Relaxed structures: Sr2ZrTiO6

In Sr2ZrTiO6, one Zr atom in 4 was replaced by Y, Nb or Ta. All runs used one cell of 40 atoms, in which the atoms and the lattice relaxed.

Y substituting for Zr in Sr2ZrTiO6 (I4/m), 1 in 4, relaxed in PBEsol (VASP):
{"group": "P-1", "cell": {"a": 8.035, "b": 8.036, "c": 9.803, "alpha": 113.72, "beta": 113.65, "gamma": 90.4}, "sites": [["O", "2i", 0.0027, 0.7822, 0.52], ["O", "2i", 0.0524, 0.2825, 0.0302], ["O", "2i", 0.0979, 0.6493, 0.2442], ["O", "2i", 0.1653, 0.1058, 0.2697], ["O", "2i", 0.218, 0.4827, 0.4793], ["O", "2i", 0.253, 0.9456, 0.9715], ["O", "2i", 0.2536, 0.5468, 0.0195], ["O", "2i", 0.285, 0.023, 0.5325], ["O", "2i", 0.3504, 0.3969, 0.7452], ["O", "2i", 0.4078, 0.857, 0.756], ["O", "2i", 0.452, 0.2321, 0.9771], ["O", "2i", 0.4913, 0.7138, 0.4698], ["Sr", "2i", 0.1236, 0.6179, 0.749], ["Sr", "2i", 0.1244, 0.1243, 0.7483], ["Sr", "2i", 0.3788, 0.8749, 0.2473], ["Sr", "2i", 0.3791, 0.3771, 0.2513], ["Ti", "1c", 0, 0.5, 0], ["Ti", "1d", 0.5, 0, 0], ["Ti", "2i", 0.2505, 0.248, 0.4988], ["Y", "1a", 0, 0, 0], ["Zr", "1e", 0.5, 0.5, 0], ["Zr", "2i", 0.2505, 0.7507, 0.5]]}

Nb substituting for Zr in Sr2ZrTiO6 (I4/m), 1 in 4, spin-polarized, relaxed in PBEsol (VASP):
{"group": "I4/m", "cell": {"a": 7.93, "c": 16.116}, "sites": [["Nb", "2b", 0, 0, 0.5], ["O", "4e", 0, 0, 0.1291], ["O", "4e", 0, 0, 0.3761], ["O", "8g", 0, 0.5, 0.1213], ["O", "8h", 0.0366, 0.7504, 0.5], ["O", "8h", 0.0393, 0.7421, 0], ["O", "16i", 0.0456, 0.2422, 0.2515], ["Sr", "16i", 0.2492, 0.7501, 0.3753], ["Ti", "4c", 0, 0.5, 0], ["Ti", "4e", 0, 0, 0.25], ["Zr", "2a", 0, 0, 0], ["Zr", "4d", 0, 0.5, 0.25]]}

Ta substituting for Zr in Sr2ZrTiO6 (I4/m), 1 in 4, spin-polarized, relaxed in PBEsol (VASP):
{"group": "I4/m", "cell": {"a": 7.933, "c": 16.121}, "sites": [["O", "4e", 0, 0, 0.1292], ["O", "4e", 0, 0, 0.3765], ["O", "8g", 0, 0.5, 0.1212], ["O", "8h", 0.0373, 0.7509, 0.5], ["O", "8h", 0.0392, 0.742, 0], ["O", "16i", 0.0452, 0.2422, 0.2516], ["Sr", "16i", 0.2496, 0.2502, 0.125], ["Ta", "2b", 0, 0, 0.5], ["Ti", "4c", 0, 0.5, 0], ["Ti", "4e", 0, 0, 0.2498], ["Zr", "2a", 0, 0, 0], ["Zr", "4d", 0, 0.5, 0.25]]}
